Relaxed structures from a DFT study of B on N's site in Si3N4 (P31c)

They can include metastable forms and reference structures, such as a clean host or a free molecule. Learned potentials proposed many of the starting structures, and made any amorphous part.

A periodic cell (1 B, 95 N and 72 Si atoms, charge -2), relaxed in r2SCAN:
168
Lattice="0 13.4278 0 11.6288 6.7139 0 -3.8763 6.7139 -11.2395" pbc="T T T"
N -2.638 8.927 -11.029
N 1.227 11.301 -11.024
N -2.456 13.434 -11.024
N 5.221 13.397 -11.03
N 1.232 15.557 -11.024
N -2.58 17.968 -11.029
N 5.124 18.065 -11.044
N 1.452 20.104 -11.044
N 5.055 22.265 -11.044
N 2.714 9.334 -9.706
N -1.667 11.149 -9.718
N 2.811 13.127 -9.718
N -1.141 16.016 -9.718
N 6.614 16.218 -9.69
N 2.192 17.828 -9.707
N -0.891 19.738 -9.691
N 6.726 19.844 -9.707
N 5.91 24.478 -9.691
Si 1.302 12.298 -9.601
Si 6.087 12.814 -9.577
Si -1.631 12.87 -9.601
N 0.001 13.431 -9.595
B 7.754 13.431 -9.55
Si 0.331 15.124 -9.601
Si 8.053 15.183 -9.576
Si -2.507 19.01 -9.576
Si 5.193 19.024 -9.603
Si 2.249 19.565 -9.603
N 3.877 20.145 -9.597
Si 4.19 21.844 -9.603
N 0.002 8.961 -8.739
N 3.871 15.667 -8.739
N 7.759 22.379 -8.739
Si -0.207 7.258 -8.445
Si 1.572 9.604 -8.427
Si -1.34 10.025 -8.423
Si 3.621 13.973 -8.423
Si -2.278 16.295 -8.423
Si 5.451 16.337 -8.445
Si 2.53 16.704 -8.427
Si 7.53 20.698 -8.427
Si 6.388 23.411 -8.446
N -2.638 8.96 -8.169
N 1.213 11.293 -8.208
N 5.193 13.382 -8.169
N -2.456 13.451 -8.209
N 1.247 15.549 -8.208
N -2.552 17.952 -8.169
N 5.054 18.021 -8.212
N 1.45 20.188 -8.212
N 5.129 22.225 -8.212
N -1.03 7.037 -6.915
N 2.196 9.039 -6.892
N -1.137 10.841 -6.883
N 6.608 10.807 -6.915
N 2.813 13.74 -6.883
N -1.673 15.711 -6.883
N 6.054 15.735 -6.915
N 2.707 17.528 -6.892
N 6.729 20.44 -6.892
Si 2.253 7.305 -6.785
Si 0.332 11.739 -6.778
Si 8.093 11.74 -6.837
N 0.001 13.431 -6.787
Si -1.63 13.99 -6.778
Si 6.12 13.982 -6.837
Si 1.301 14.563 -6.777
Si 9.048 14.57 -6.837
Si 4.18 18.444 -6.785
N 3.877 20.145 -6.767
Si 5.199 21.258 -6.784
N 7.753 13.431 -6.682
N 3.884 11.198 -5.929
N -0.007 17.91 -5.93
N 7.755 17.898 -5.929
Si -0.237 6.175 -5.638
Si 2.535 10.167 -5.618
Si 5.465 10.55 -5.637
Si 3.657 12.891 -5.624
Si -1.36 16.866 -5.624
Si 6.403 16.853 -5.637
Si 9.335 17.248 -5.624
Si 1.56 17.257 -5.618
Si 7.536 19.582 -5.618
N 1.417 6.695 -5.408
N 5.089 8.858 -5.408
N 1.259 11.321 -5.393
N 8.99 11.306 -5.408
N 5.295 13.422 -5.409
N 1.199 15.574 -5.393
N 8.975 15.564 -5.408
N 5.126 18.025 -5.408
N 9.174 20.11 -5.393
N -1.157 2.623 -4.081
N -1.033 6.415 -4.096
N 2.718 9.337 -4.091
N 6.071 11.12 -4.096
N 2.849 13.124 -4.081
N 6.594 16.043 -4.096
N 2.188 17.83 -4.091
N 9.94 17.831 -4.081
N 6.727 19.839 -4.091
Si 2.243 6.136 -3.984
N 3.877 6.717 -3.975
Si 4.192 8.423 -3.984
Si 1.316 12.309 -3.961
Si 9.062 12.302 -3.994
Si 6.122 12.861 -3.994
N 0.001 13.431 -3.997
Si 0.315 15.13 -3.961
Si 8.076 15.128 -3.994
Si 5.197 19.019 -3.984
Si 10.001 19.567 -3.961
N 7.753 13.431 -3.95
N 0.004 8.959 -3.121
N 7.756 8.951 -3.121
N 3.873 15.669 -3.121
Si -0.226 7.272 -2.82
Si 7.539 7.262 -2.808
Si 1.575 9.615 -2.808
Si 9.333 9.598 -2.796
Si 6.409 9.993 -2.82
Si 3.644 13.98 -2.797
Si 5.449 16.314 -2.82
Si 2.518 16.701 -2.808
Si 10.283 16.715 -2.797
N 1.416 6.733 -2.601
N 5.122 8.84 -2.601
N 1.196 11.293 -2.581
N 8.968 11.291 -2.603
N 5.293 13.449 -2.603
N 1.254 15.534 -2.581
N 8.999 15.552 -2.603
N 5.094 18.005 -2.6
N 9.181 20.178 -2.581
N 2.719 4.132 -1.302
N 6.695 7.006 -1.302
N 2.218 9.012 -1.302
N 9.943 9.038 -1.258
N 6.608 10.805 -1.285
N 2.854 13.732 -1.258
N 10.6 13.752 -1.285
N 6.052 15.735 -1.285
N 10.463 17.523 -1.258
Si 4.196 5.019 -1.18
N 3.877 6.717 -1.17
Si 2.247 7.29 -1.18
Si 5.189 7.842 -1.18
Si 8.072 11.736 -1.186
N 0.001 13.431 -1.241
N 7.753 13.431 -1.185
Si 6.127 14.003 -1.186
Si 9.062 14.554 -1.186
Si 10.001 7.288 -1.113
Si 0.321 11.735 -1.113
Si 1.31 14.556 -1.113
N 0.01 4.521 -0.352
N 3.908 11.164 -0.353
N 7.713 17.894 -0.353
Si 1.581 3.866 -0.015
Si 7.495 6.154 -0.015
Si 2.556 10.131 -0.014
Si 10.292 10.197 -0.004
Si 5.469 10.533 -0.005
Si 3.683 12.849 -0.004
Si 11.406 12.902 -0.005
Si 6.386 16.858 -0.005
Si 9.285 17.247 -0.004

A periodic cell (1 B, 95 N and 72 Si atoms), relaxed in r2SCAN:
168
Lattice="0 13.4278 0 11.6288 6.7139 0 -3.8763 6.7139 -11.2395" pbc="T T T"
Si -2.3 10.554 -11.236
Si 3.64 12.875 -11.236
Si -1.34 16.859 -11.236
N 5.117 18.061 -11.052
N 1.453 20.11 -11.052
N 5.059 22.259 -11.052
N -2.67 8.875 -10.987
N 1.229 11.301 -11.022
N -2.457 13.429 -11.023
N 5.279 13.394 -10.987
N 1.228 15.557 -11.022
N -2.609 18.018 -10.986
N 2.722 9.34 -9.71
N -1.664 11.147 -9.72
N 2.808 13.13 -9.72
N -1.145 16.011 -9.719
N 6.585 16.18 -9.706
N 2.179 17.831 -9.71
N -0.91 19.779 -9.706
N 6.727 19.83 -9.71
N 5.954 24.471 -9.706
Si 1.298 12.296 -9.603
Si -1.63 12.871 -9.603
N 0 13.429 -9.589
Si 0.332 15.12 -9.602
Si 5.19 19.026 -9.611
Si 2.252 19.564 -9.611
N 3.876 20.143 -9.617
Si 4.187 21.839 -9.611
Si 6.036 12.778 -9.522
Si 8.047 15.242 -9.522
Si -2.454 18.981 -9.522
B 7.753 13.429 -8.97
N 0.017 8.972 -8.744
N 3.851 15.673 -8.744
N 7.76 22.357 -8.744
Si -0.181 7.277 -8.455
Si 5.419 16.348 -8.454
Si 6.392 23.376 -8.455
Si 1.59 9.614 -8.425
Si -1.3 10.054 -8.425
Si 3.574 13.991 -8.425
Si -2.273 16.243 -8.425
Si 2.509 16.714 -8.425
Si 7.53 20.674 -8.425
N -2.615 9 -8.166
N 1.214 11.299 -8.203
N -2.452 13.443 -8.203
N 5.143 13.38 -8.166
N 1.238 15.546 -8.203
N -2.528 17.908 -8.165
N 5.05 18.024 -8.218
N 1.455 20.187 -8.219
N 5.125 22.219 -8.219
N 7.753 13.429 -7.214
N -1.022 7.037 -6.928
N 2.198 9.04 -6.889
N -1.128 10.842 -6.875
N 6.604 10.797 -6.928
Si 8.1 11.666 -6.86
N 2.805 13.747 -6.875
Si 6.052 14.01 -6.86
Si 9.106 14.612 -6.86
N -1.677 15.699 -6.875
N 6.047 15.74 -6.928
N 2.702 17.528 -6.889
N 6.729 20.434 -6.889
Si 2.257 7.306 -6.786
Si 0.342 11.742 -6.765
N 0 13.429 -6.76
Si -1.632 13.977 -6.765
Si 1.291 14.569 -6.765
Si 4.174 18.445 -6.785
N 3.876 20.143 -6.777
Si 5.198 21.25 -6.785
N 3.887 11.195 -5.938
N -0.008 17.913 -5.938
N 7.75 17.894 -5.938
Si -0.224 6.176 -5.638
Si 2.537 10.163 -5.61
Si 5.459 10.536 -5.638
Si 3.653 12.881 -5.633
Si -1.352 16.867 -5.633
Si 6.394 16.862 -5.637
Si 1.56 17.259 -5.611
Si 9.328 17.254 -5.633
Si 7.532 19.579 -5.611
N 1.421 6.697 -5.409
N 5.088 8.851 -5.409
N 1.264 11.324 -5.379
N 8.99 11.333 -5.43
N 5.319 13.405 -5.431
N 8.948 15.549 -5.431
N 1.191 15.576 -5.38
N 5.12 18.026 -5.409
N 9.174 20.101 -5.38
N -1.165 2.633 -4.084
N -1.028 6.417 -4.102
N 2.723 9.344 -4.08
N 6.071 11.112 -4.102
N 2.862 13.123 -4.085
N 7.752 13.429 -4.091
N 6.587 16.044 -4.102
N 2.176 17.83 -4.08
N 9.933 17.818 -4.085
N 6.729 19.827 -4.08
Si 2.244 6.138 -3.981
N 3.876 6.715 -3.979
Si 4.192 8.418 -3.981
Si 1.327 12.313 -3.951
Si 9.073 12.308 -4.004
Si 6.122 12.846 -4.004
Si 0.303 15.136 -3.952
Si 8.063 15.133 -4.004
Si 5.193 19.018 -3.98
Si 9.999 19.552 -3.952
N 0 13.429 -3.928
N 7.754 8.944 -3.126
N 0.007 8.959 -3.127
N 3.868 15.671 -3.127
Si -0.217 7.27 -2.821
Si 7.54 7.257 -2.803
Si 1.576 9.617 -2.802
Si 9.32 9.602 -2.808
Si 6.403 9.983 -2.821
Si 3.654 13.985 -2.808
Si 5.442 16.321 -2.821
Si 2.513 16.7 -2.803
Si 10.283 16.7 -2.808
N 1.424 6.741 -2.597
N 5.124 8.826 -2.597
N 1.204 11.305 -2.562
N 8.952 11.296 -2.618
N 5.305 13.457 -2.619
N 1.238 15.534 -2.563
N 9 15.534 -2.618
N 5.081 18.007 -2.597
N 9.187 20.163 -2.563
N 2.714 4.099 -1.28
N 6.723 7.017 -1.28
N 2.191 9.03 -1.28
N 9.933 9.036 -1.267
N 6.596 10.806 -1.291
N 2.857 13.738 -1.267
N 10.603 13.739 -1.291
N 6.059 15.743 -1.291
N 10.467 17.515 -1.267
Si 4.186 5.013 -1.171
N 3.876 6.715 -1.166
Si 2.247 7.299 -1.172
Si 5.196 7.835 -1.171
Si 8.059 11.733 -1.194
N 7.753 13.429 -1.228
Si 6.13 14.012 -1.195
Si 9.068 14.543 -1.194
Si 9.99 7.298 -1.113
Si 0.315 11.719 -1.113
Si 1.324 14.557 -1.113
N 0 13.429 -1.024
N 0.011 4.498 -0.34
N 3.889 11.171 -0.34
N 7.729 17.904 -0.34
Si 10.278 10.197 -0.017
Si 5.458 10.53 -0.008
Si 3.691 12.858 -0.017
Si 11.41 12.892 -0.008
Si 6.389 16.866 -0.008
Si 9.289 17.233 -0.017

A periodic cell (1 B, 95 N and 72 Si atoms, charge +2, atomic moments summing to 1.3 μB), relaxed in r2SCAN:
168
Lattice="0 13.4278 0 11.6288 6.7139 0 -3.8763 6.7139 -11.2395" pbc="T T T"
Si 1.581 17.243 -11.238
Si 7.533 19.603 -11.238
Si 2.513 23.579 -11.238
N -2.658 8.867 -10.985
N 1.237 11.308 -11.016
N -2.456 13.416 -11.017
N 5.278 13.408 -10.985
N 1.217 15.56 -11.017
N -2.622 18.01 -10.985
N 5.114 18.045 -11.032
N 1.441 20.118 -11.033
N 5.073 22.262 -11.032
N 2.723 9.339 -9.704
N -1.673 11.137 -9.707
N 2.82 13.125 -9.707
N -1.148 16.022 -9.707
N 6.578 16.119 -9.704
N 2.178 17.831 -9.704
N -0.958 19.813 -9.704
N 6.726 19.828 -9.704
N 6.009 24.493 -9.704
Si 1.298 12.296 -9.594
Si -1.63 12.87 -9.594
N -0.001 13.428 -9.581
Si 0.331 15.118 -9.594
Si 5.189 19.027 -9.601
Si 2.254 19.561 -9.601
N 3.876 20.142 -9.607
Si 4.184 21.837 -9.601
Si 5.949 12.764 -9.545
Si 8.078 15.32 -9.545
Si -2.4 18.913 -9.545
B 7.752 13.427 -8.775
N 0.017 8.962 -8.744
N 3.859 15.677 -8.744
N 7.752 22.36 -8.743
Si -0.175 7.281 -8.428
Si 1.594 9.612 -8.419
Si -1.281 10.051 -8.423
Si 3.564 14.008 -8.423
Si -2.284 16.225 -8.423
Si 5.411 16.35 -8.428
Si 2.507 16.717 -8.419
Si 7.526 20.669 -8.419
Si 6.392 23.367 -8.428
N -2.605 8.946 -8.168
N 1.202 11.293 -8.199
N 5.183 13.413 -8.169
N -2.45 13.454 -8.2
N 1.247 15.536 -8.2
N -2.579 17.925 -8.168
N 5.067 18.022 -8.208
N 1.445 20.17 -8.209
N 5.116 22.233 -8.208
N 7.752 13.428 -7.199
N -1.019 7.027 -6.911
N 2.192 9.034 -6.886
N -1.139 10.826 -6.872
N 6.594 10.798 -6.911
N 2.822 13.744 -6.872
N -1.685 15.714 -6.872
N 6.053 15.746 -6.911
N 2.709 17.524 -6.886
N 6.727 20.441 -6.886
Si 2.256 7.3 -6.775
Si 8.087 11.637 -6.806
Si 0.334 11.738 -6.758
N -0.001 13.428 -6.753
Si -1.632 13.983 -6.758
Si 6.033 14.033 -6.806
Si 1.296 14.563 -6.758
Si 9.136 14.614 -6.806
Si 4.178 18.446 -6.775
N 3.876 20.142 -6.776
Si 5.194 21.252 -6.775
N 3.882 11.19 -5.935
N -0.004 17.909 -5.935
N 7.749 17.898 -5.935
Si -0.212 6.166 -5.615
Si 2.53 10.156 -5.605
Si 5.445 10.529 -5.615
Si 3.643 12.87 -5.617
Si -1.339 16.862 -5.617
Si 6.395 16.875 -5.615
Si 1.568 17.256 -5.605
Si 9.323 17.266 -5.617
Si 7.529 19.586 -5.606
N 1.424 6.695 -5.399
N 5.086 8.847 -5.398
N 1.259 11.322 -5.376
N 9 11.332 -5.412
N 5.313 13.395 -5.412
N 1.194 15.572 -5.376
N 8.943 15.556 -5.412
N 5.118 18.027 -5.398
N 9.175 20.104 -5.376
N -1.165 2.628 -4.077
N -1.027 6.416 -4.091
N 2.721 9.341 -4.076
N 6.069 11.109 -4.091
N 2.857 13.123 -4.077
N 7.752 13.428 -4.088
N 6.585 16.044 -4.091
N 2.178 17.828 -4.076
N 9.935 17.819 -4.077
N 6.728 19.828 -4.076
Si 2.247 6.135 -3.971
N 3.876 6.714 -3.972
Si 4.188 8.414 -3.971
Si 9.077 12.311 -3.98
Si 6.122 12.839 -3.98
Si 8.057 15.134 -3.98
Si 5.192 19.021 -3.971
Si 1.324 12.311 -3.948
N -0.001 13.428 -3.915
Si 0.305 15.133 -3.949
Si 9.999 19.553 -3.948
N 7.751 8.945 -3.119
N 0.006 8.955 -3.119
N 3.87 15.671 -3.119
Si -0.214 7.266 -2.809
Si 7.534 7.258 -2.801
Si 1.575 9.61 -2.801
Si 9.315 9.602 -2.808
Si 6.398 9.979 -2.809
Si 3.658 13.988 -2.808
Si 5.442 16.325 -2.809
Si 2.518 16.701 -2.801
Si 10.284 16.694 -2.808
N 1.423 6.734 -2.588
N 5.119 8.828 -2.588
N 1.21 11.302 -2.558
N 8.952 11.295 -2.601
N 5.305 13.456 -2.602
N 1.236 15.54 -2.558
N 8.999 15.533 -2.601
N 5.085 18.009 -2.588
N 9.181 20.157 -2.558
N 2.719 4.097 -1.275
N 6.72 7.021 -1.275
N 2.187 9.024 -1.275
N 9.933 9.028 -1.268
N 6.589 10.807 -1.281
N 2.851 13.739 -1.268
N 10.603 13.732 -1.281
N 6.064 15.745 -1.281
N 10.472 17.517 -1.267
Si 4.192 5.016 -1.167
N 3.876 6.714 -1.158
Si 2.247 7.29 -1.167
Si 5.189 7.837 -1.167
Si 8.054 11.729 -1.179
N 7.752 13.428 -1.208
Si 6.13 14.016 -1.179
Si 9.072 14.539 -1.179
Si 9.991 7.297 -1.129
Si 0.313 11.719 -1.129
Si 1.323 14.554 -1.129
N -0.001 13.428 -1.001
N 0.006 4.484 -0.313
N 3.88 11.18 -0.313
N 7.742 17.905 -0.314
Si 1.586 3.853 0
Si 7.499 6.162 0
Si 2.543 10.128 0
Si 10.266 10.189 -0.031
Si 3.691 12.87 -0.031
Si 9.3 17.224 -0.031

A periodic cell (1 B, 95 N and 72 Si atoms, charge -1, atomic moments summing to 0.5 μB), relaxed in r2SCAN:
168
Lattice="0 13.4278 0 11.6288 6.7139 0 -3.8763 6.7139 -11.2395" pbc="T T T"
N -2.643 8.919 -11.029
N 1.229 11.304 -11.025
N -2.455 13.428 -11.025
N 5.228 13.395 -11.029
N 1.228 15.556 -11.025
N -2.584 17.973 -11.028
N 5.12 18.063 -11.045
N 1.454 20.107 -11.046
N 5.057 22.26 -11.045
N 2.715 9.335 -9.709
N -1.673 11.143 -9.717
N 2.818 13.123 -9.717
N -1.142 16.022 -9.717
N 6.609 16.215 -9.695
N 2.189 17.827 -9.71
N -0.891 19.741 -9.695
N 6.726 19.84 -9.71
N 5.913 24.473 -9.695
Si 1.302 12.297 -9.601
Si 6.037 12.794 -9.579
Si -1.631 12.868 -9.601
N 0.001 13.429 -9.593
B 7.753 13.429 -9.558
Si 0.33 15.123 -9.601
Si 8.061 15.234 -9.579
Si -2.467 18.974 -9.578
Si 5.192 19.026 -9.605
Si 2.251 19.563 -9.605
N 3.877 20.143 -9.602
Si 4.187 21.841 -9.605
N 0.005 8.959 -8.743
N 3.87 15.668 -8.743
N 7.756 22.375 -8.743
Si -0.196 7.26 -8.445
Si 1.575 9.605 -8.429
Si -1.331 10.024 -8.425
Si 3.616 13.979 -8.425
Si -2.283 16.285 -8.425
Si 5.442 16.344 -8.445
Si 2.526 16.705 -8.429
Si 7.53 20.692 -8.429
Si 6.385 23.399 -8.445
N -2.631 8.942 -8.174
N 1.21 11.292 -8.209
N 5.203 13.394 -8.174
N -2.455 13.451 -8.209
N 1.247 15.545 -8.209
N -2.569 17.952 -8.174
N 5.055 18.023 -8.214
N 1.452 20.184 -8.214
N 5.125 22.223 -8.214
N -1.027 7.032 -6.918
N 2.195 9.038 -6.894
N -1.139 10.834 -6.885
N 6.603 10.804 -6.918
N 2.818 13.74 -6.885
N -1.677 15.714 -6.885
N 6.055 15.738 -6.918
N 2.707 17.525 -6.894
N 6.729 20.44 -6.894
Si 2.254 7.304 -6.785
Si 0.33 11.736 -6.778
Si 8.088 11.722 -6.828
N 0.001 13.429 -6.778
N 7.753 13.43 -6.808
Si -1.63 13.991 -6.778
Si 6.107 13.993 -6.828
Si 1.302 14.561 -6.778
Si 9.065 14.573 -6.828
Si 4.179 18.444 -6.785
N 3.877 20.143 -6.771
Si 5.198 21.254 -6.785
N 3.883 11.196 -5.934
N -0.007 17.908 -5.934
N 7.754 17.898 -5.934
Si -0.23 6.172 -5.637
Si 2.534 10.165 -5.619
Si 5.46 10.544 -5.637
Si 3.655 12.886 -5.625
Si -1.356 16.866 -5.625
Si 6.401 16.858 -5.636
Si 9.332 17.25 -5.625
Si 1.561 17.255 -5.619
Si 7.536 19.582 -5.619
N 1.419 6.695 -5.409
N 5.088 8.854 -5.409
N 1.257 11.322 -5.393
N 8.992 11.311 -5.411
N 5.299 13.416 -5.411
N 1.198 15.571 -5.393
N 8.969 15.561 -5.411
N 5.124 18.025 -5.409
N 9.176 20.109 -5.393
N -1.159 2.623 -4.084
N -1.031 6.414 -4.099
N 2.718 9.338 -4.091
N 6.07 11.116 -4.099
N 2.851 13.123 -4.084
N 6.592 16.043 -4.099
N 2.185 17.828 -4.092
N 9.939 17.828 -4.084
N 6.728 19.835 -4.092
Si 2.244 6.135 -3.985
N 3.877 6.715 -3.978
Si 4.191 8.42 -3.985
Si 1.319 12.309 -3.962
Si 9.067 12.304 -3.994
Si 6.121 12.854 -3.994
N 0.001 13.429 -3.963
N 7.753 13.429 -3.99
Si 0.312 15.131 -3.962
Si 8.071 15.13 -3.994
Si 5.196 19.019 -3.985
Si 10 19.562 -3.963
N 7.755 8.949 -3.125
N 0.004 8.958 -3.126
N 3.872 15.668 -3.125
Si -0.223 7.27 -2.822
Si 7.536 7.261 -2.811
Si 1.575 9.612 -2.811
Si 9.328 9.6 -2.803
Si 6.407 9.989 -2.822
Si 3.649 13.98 -2.803
Si 5.447 16.316 -2.822
Si 2.52 16.702 -2.811
Si 10.282 16.708 -2.803
N 1.418 6.733 -2.602
N 5.121 8.836 -2.602
N 1.199 11.295 -2.58
N 8.966 11.292 -2.606
N 5.296 13.449 -2.606
N 1.25 15.534 -2.58
N 8.998 15.548 -2.606
N 5.092 18.005 -2.601
N 9.182 20.173 -2.58
N 2.72 4.124 -1.3
N 6.701 7.01 -1.3
N 2.21 9.014 -1.3
N 9.94 9.037 -1.263
N 6.606 10.803 -1.288
N 2.855 13.732 -1.263
N 10.602 13.749 -1.288
N 6.052 15.736 -1.288
N 10.464 17.52 -1.263
Si 4.196 5.018 -1.18
N 3.877 6.716 -1.17
Si 2.247 7.288 -1.181
Si 5.188 7.84 -1.18
Si 8.067 11.735 -1.189
N 7.753 13.43 -1.197
Si 6.128 14.005 -1.189
Si 9.064 14.549 -1.189
Si 9.989 7.293 -1.123
Si 0.321 11.72 -1.123
N 0.001 13.43 -1.131
Si 1.321 14.562 -1.123
N 0.009 4.516 -0.354
N 3.905 11.165 -0.354
N 7.716 17.894 -0.354
Si 1.581 3.868 -0.017
Si 7.491 6.151 -0.017
Si 2.558 10.127 -0.017
Si 10.285 10.202 -0.012
Si 5.468 10.53 -0.008
Si 3.692 12.85 -0.013
Si 11.407 12.9 -0.008
Si 6.385 16.858 -0.008
Si 9.282 17.236 -0.013

A periodic cell (1 B, 95 N and 72 Si atoms, charge +1, atomic moments summing to 0.7 μB), relaxed in r2SCAN:
168
Lattice="0 13.4278 0 11.6288 6.7139 0 -3.8763 6.7139 -11.2395" pbc="T T T"
Si -2.299 10.558 -11.236
Si -1.345 16.843 -11.237
N -2.671 8.875 -10.979
N 1.235 11.306 -11.019
N -2.459 13.427 -11.018
N 5.295 13.381 -10.986
N 1.217 15.561 -11.021
N -2.637 17.995 -10.993
N 5.11 18.057 -11.048
N 1.426 20.114 -11.037
N 5.058 22.25 -11.047
N 2.717 9.338 -9.709
N -1.665 11.149 -9.717
N 2.822 13.122 -9.716
N -1.149 16.012 -9.712
N 6.581 16.179 -9.703
N 2.177 17.829 -9.709
N -0.992 19.806 -9.706
N 6.723 19.828 -9.707
N 5.984 24.45 -9.713
Si 1.301 12.296 -9.597
Si -1.63 12.874 -9.599
N 0.003 13.429 -9.584
Si 0.332 15.12 -9.596
Si 5.185 19.027 -9.61
Si 2.244 19.561 -9.607
N 3.867 20.141 -9.613
Si 4.179 21.836 -9.608
Si 6.009 12.725 -9.549
Si 8.055 15.291 -9.51
Si -2.476 18.915 -9.545
B 7.74 13.485 -8.873
N 3.859 15.676 -8.75
N 0.012 8.97 -8.746
N 7.757 22.346 -8.739
Si -0.198 7.283 -8.441
Si 1.588 9.611 -8.423
Si -1.29 10.066 -8.421
Si 3.587 13.999 -8.439
Si -2.28 16.228 -8.421
Si 5.417 16.36 -8.448
Si 2.511 16.715 -8.424
Si 7.527 20.662 -8.418
Si 6.393 23.355 -8.44
N -2.604 9.003 -8.154
N 1.208 11.295 -8.2
N -2.449 13.446 -8.197
N 5.195 13.397 -8.188
N 1.247 15.541 -8.202
N -2.566 17.909 -8.17
N 5.051 18.03 -8.213
N 1.431 20.172 -8.219
N 5.115 22.218 -8.215
N 7.76 13.435 -7.221
N -1.027 7.036 -6.916
N 2.19 9.035 -6.889
N -1.13 10.845 -6.87
N 6.594 10.797 -6.926
N 2.831 13.744 -6.885
N -1.679 15.707 -6.873
N 6.048 15.746 -6.924
N 2.702 17.523 -6.887
N 6.724 20.431 -6.884
Si 2.244 7.3 -6.785
Si 0.341 11.743 -6.76
Si 8.088 11.654 -6.837
N 0.008 13.432 -6.757
Si -1.627 13.979 -6.759
Si 6.054 14.027 -6.837
Si 1.305 14.565 -6.764
Si 9.121 14.628 -6.834
Si 4.171 18.444 -6.78
N 3.866 20.141 -6.779
Si 5.191 21.246 -6.781
N 3.884 11.191 -5.94
N -0.01 17.91 -5.936
N 7.749 17.895 -5.934
Si -0.222 6.171 -5.628
Si 2.534 10.156 -5.609
Si 5.451 10.528 -5.63
Si 3.651 12.874 -5.627
Si -1.35 16.865 -5.623
Si 6.39 16.87 -5.628
Si 1.56 17.258 -5.607
Si 9.326 17.261 -5.625
Si 7.528 19.581 -5.604
N 1.418 6.696 -5.405
N 5.085 8.845 -5.406
N 1.266 11.322 -5.379
N 8.991 11.335 -5.426
N 5.321 13.396 -5.431
N 1.195 15.572 -5.379
N 8.945 15.555 -5.416
N 5.115 18.028 -5.404
N 9.174 20.1 -5.378
N -1.167 2.63 -4.08
N -1.032 6.411 -4.099
N 2.72 9.34 -4.077
N 6.065 11.11 -4.101
N 2.859 13.123 -4.085
N 7.748 13.428 -4.095
N 6.584 16.044 -4.1
N 2.175 17.828 -4.077
N 9.932 17.818 -4.08
N 6.729 19.828 -4.072
Si 2.242 6.135 -3.978
N 3.874 6.713 -3.975
Si 4.189 8.414 -3.977
Si 1.325 12.312 -3.953
Si 9.069 12.308 -3.993
Si 6.119 12.842 -3.995
Si 0.303 15.134 -3.95
Si 8.057 15.132 -3.992
Si 5.191 19.019 -3.976
N 0 13.428 -3.924
Si 10 19.552 -3.95
N 7.75 8.946 -3.12
N 0.003 8.952 -3.125
N 3.866 15.671 -3.123
Si -0.219 7.263 -2.818
Si 7.541 7.259 -2.799
Si 1.571 9.611 -2.804
Si 9.317 9.599 -2.804
Si 6.396 9.981 -2.818
Si 3.649 13.987 -2.808
Si 5.44 16.322 -2.818
Si 2.512 16.699 -2.8
Si 10.281 16.694 -2.81
N 1.422 6.736 -2.593
N 5.121 8.822 -2.593
N 1.208 11.302 -2.565
N 8.946 11.292 -2.612
N 5.297 13.455 -2.614
N 1.232 15.538 -2.559
N 8.997 15.533 -2.612
N 5.082 18.007 -2.592
N 9.187 20.159 -2.56
N 2.716 4.099 -1.277
N 6.725 7.019 -1.273
N 2.19 9.023 -1.281
N 9.931 9.031 -1.261
N 6.584 10.807 -1.289
N 2.844 13.741 -1.268
N 10.598 13.735 -1.289
N 6.052 15.741 -1.287
N 10.466 17.512 -1.272
Si 4.187 5.012 -1.167
N 3.876 6.713 -1.162
Si 2.245 7.291 -1.169
Si 5.193 7.834 -1.167
Si 8.05 11.73 -1.19
N 7.739 13.427 -1.218
Si 6.116 14.01 -1.186
Si 9.062 14.535 -1.192
Si 9.993 7.297 -1.122
Si 0.309 11.717 -1.134
Si 1.316 14.563 -1.115
N 0 13.426 -1.013
N 0.01 4.499 -0.334
N 3.873 11.177 -0.315
N 7.732 17.897 -0.332
Si 7.516 6.153 -0.001
Si 10.274 10.201 -0.021
Si 5.451 10.532 -0.003
Si 3.667 12.866 -0.023
Si 11.407 12.893 -0.005
Si 6.385 16.861 -0.005
Si 9.289 17.214 -0.033

A periodic cell (48 N and 36 Si atoms), relaxed in HSE06:
84
Lattice="3.8763 -6.7139 5.6197 -7.7525 0 5.6197 -3.8763 -6.7139 -5.6197" pbc="T T T"
N -3.876 -6.714 -3.975
N -2.672 -8.854 -2.595
N -6.332 -6.686 -2.596
N -2.625 -4.601 -2.595
N -1.687 -11.115 -1.278
N -5.036 -9.332 -1.277
N -8.782 -6.409 -1.277
N -1.029 -6.409 -1.278
N -5.563 -4.401 -1.278
N -1.16 -2.618 -1.277
Si -3.562 -8.416 -1.169
N -3.876 -6.714 -1.165
Si -5.507 -6.135 -1.169
Si -2.56 -5.591 -1.169
Si -1.347 -9.989 0
Si -6.181 -9.6 0.001
Si -7.977 -7.267 0
Si -0.225 -7.267 0
Si -5.223 -3.275 0
Si -2.304 -2.886 0.001
N -2.624 -8.826 0.214
N -6.332 -6.741 0.214
N -2.672 -4.574 0.215
N -1.16 -10.81 1.532
N -5.563 -9.027 1.532
N -8.782 -7.019 1.532
N -1.03 -7.019 1.532
N -5.036 -4.096 1.532
N -1.687 -2.313 1.532
Si 0.314 -11.726 1.641
Si -10.312 -7.837 1.641
Si -2.56 -7.837 1.641
Si -5.507 -7.292 1.641
N -3.876 -6.714 1.645
Si -3.562 -5.012 1.641
Si -1.631 -0.579 1.641
N -3.877 -11.19 2.502
N -7.753 -4.476 2.502
N 0 -4.476 2.502
Si -4.101 -12.875 2.81
Si -2.305 -10.542 2.81
Si -5.223 -10.153 2.81
Si -7.977 -6.161 2.81
Si -0.225 -6.161 2.81
Si -6.181 -3.828 2.81
Si 1.572 -3.828 2.81
Si -9.1 -3.439 2.81
Si -1.347 -3.439 2.81
N -6.501 -11.315 3.024
N -2.672 -8.854 3.024
N -6.332 -6.686 3.024
N 1.421 -6.686 3.024
N -2.625 -4.601 3.024
N -6.549 -2.14 3.025
N -5.036 -9.332 4.343
N -1.029 -6.409 4.342
N -5.563 -4.401 4.342
Si -6.436 -12.305 4.451
Si -3.562 -8.416 4.451
N -3.876 -6.714 4.455
Si -5.507 -6.135 4.451
Si 2.245 -6.135 4.451
Si -2.56 -5.591 4.451
Si -7.438 -1.702 4.451
N -7.753 -8.952 5.311
N 0 -8.952 5.311
N -3.876 -2.238 5.311
Si -6.181 -9.6 5.62
Si -0.225 -7.267 5.62
Si -5.223 -3.275 5.62
N -6.549 -11.288 5.834
N -2.625 -8.826 5.834
N -6.332 -6.741 5.834
N 1.421 -6.741 5.834
N -2.672 -4.574 5.834
N -6.501 -2.113 5.834
N -5.563 -9.027 7.152
N -1.029 -7.019 7.152
N -5.036 -4.096 7.152
Si -2.56 -7.837 7.261
Si -5.507 -7.293 7.261
N -3.876 -6.714 7.265
Si -3.562 -5.012 7.261
N -3.876 -6.714 10.075
